Tetragonal Mn3RuIn4Sn4 from first principles

This crystal was built from RuSn2 (I4/mcm) by making a 1 + 1 superlattice of Sn and In (001) planes, then replacing 75% of the Ru by Mn in an ordered pattern.

VASP relaxed the cell in PBEsol, with PBE PAW potentials (Mn_pv, Ru_pv, In_d, Sn_d), a 500 eV cutoff, Gaussian smearing of 0.1 eV. That geometry also served for r2SCAN (VASP). A copy was also relaxed with the machine-learned potential MACE-MPA-0.

Computing times, on virtual CPUs of a shared AMD EPYC server
Method | k-points | One run
PBEsol (VASP) | 5×5×5 | not given
r2SCAN (VASP) | 5×5×5 | not given
MACE-MPA-0 | n/a | under 1 s on 1 CPU
PBEsol+DMFT (w2dynamics) | 6×6×6 | 23 min on 16 CPUs
One run is the wall time to compute the 12-atom cell from scratch, at fixed geometry with those k-points, plus any analysis of its bands, orbitals and charges, which differs between methods. DMFT's k-points and times are for primitive cells, which can have fewer atoms, and one run covers its bands and all the iterations of its loop.

The formation energy's elemental references include antiferromagnetic fcc Mn. The density of states is a broadened average over interpolated bands, and can be 20% or more from the value at the Fermi level itself. The spins were started parallel, and another order may lie lower.

The crystal is tetragonal, P4 (No. 75), with a = 6.541 Å, c = 5.435 Å. Its sites are Mn 1a (0, 0, 0.263), 1b (1/2, 1/2, 0.743), 1a (0, 0, 0.741); Ru 1b (1/2, 1/2, 0.258); In 4d (0.307, 0.191, 0.002); Sn 4d (0.158, 0.343, 0.497).

Property | PBEsol | MACE-MPA-0 | r2SCAN
Formation energy (eV/atom) | −0.032 | −0.021 | n/a
Spin moment per atom (μB) | 0.64 | n/a | 0.75
Volume per atom (Å³) | 19.38 | 20.46 | n/a
Bulk modulus (GPa) | n/a | 58 | n/a
Density of states within 0.4 eV of E_F (states/eV per atom) | 0.59 | n/a | 0.47

It has no band gap in PBEsol. Dynamical mean-field theory (PBEsol+DMFT in w2dynamics; U = 6 eV and J = 0.76 eV on Mn d; U = 4.7 eV and J = 0.62 eV on Ru d) describes the paramagnet at 600 K. Such results depend on U and J. The paramagnet is a bad metal, in which d electrons of Mn scatter too strongly to form quasiparticles, so it has no mass enhancement. It has unscreened d moments of up to 3.0 μB.

At 0 K, MACE-MPA-0 finds no imaginary vibration at the zone centre. Its PBEsol energy of mixing from RuInSn and MnInSn in the P4/mbm structure is −19 meV/atom.